Relaxed structures: NbMoS3Se

In NbMoS3Se, one Se atom in 4 was replaced by As or Br. All runs used one cell of 24 atoms, in which the atoms and the lattice relaxed.

As substituting for Se in NbMoS3Se (P3m1), 1 in 4, relaxed in PBE+D3(BJ) (GPAW):
{"group": "P3m1", "cell": {"a": 6.445, "c": 12.274}, "sites": [["As", "1a", 0, 0, 0.0984], ["Mo", "1a", 0, 0, 0.7461], ["Mo", "3d", 0.5001, 0.0001, 0.7462], ["Nb", "1c", "2/3", "1/3", 0.2588], ["Nb", "3d", 0.1619, 0.3237, 0.2625], ["S", "1a", 0, 0, 0.3933], ["S", "1c", "2/3", "1/3", 0.6207], ["S", "1c", "2/3", "1/3", 0.8721], ["S", "3d", 0.0039, 0.5019, 0.3873], ["S", "3d", 0.1666, 0.3332, 0.8718], ["S", "3d", 0.1667, 0.3335, 0.6207], ["Se", "3d", 0.5005, 0.001, 0.115]]}

Br substituting for Se in NbMoS3Se (P3m1), 1 in 4, relaxed in PBE+D3(BJ) (GPAW):
{"group": "P3m1", "cell": {"a": 6.501, "c": 12.21}, "sites": [["Br", "1a", 0, 0, 0.1147], ["Mo", "1a", 0, 0, 0.7459], ["Mo", "3d", 0.5, 0.0001, 0.7459], ["Nb", "1c", "2/3", "1/3", 0.2601], ["Nb", "3d", 0.1737, 0.3474, 0.2606], ["S", "1a", 0, 0, 0.3817], ["S", "1c", "2/3", "1/3", 0.6204], ["S", "1c", "2/3", "1/3", 0.8715], ["S", "3d", 0.1665, 0.3331, 0.6204], ["S", "3d", 0.1668, 0.3337, 0.8714], ["S", "3d", 0.5006, 0.0012, 0.3892], ["Se", "3d", 0.5003, 0.0006, 0.1145]]}
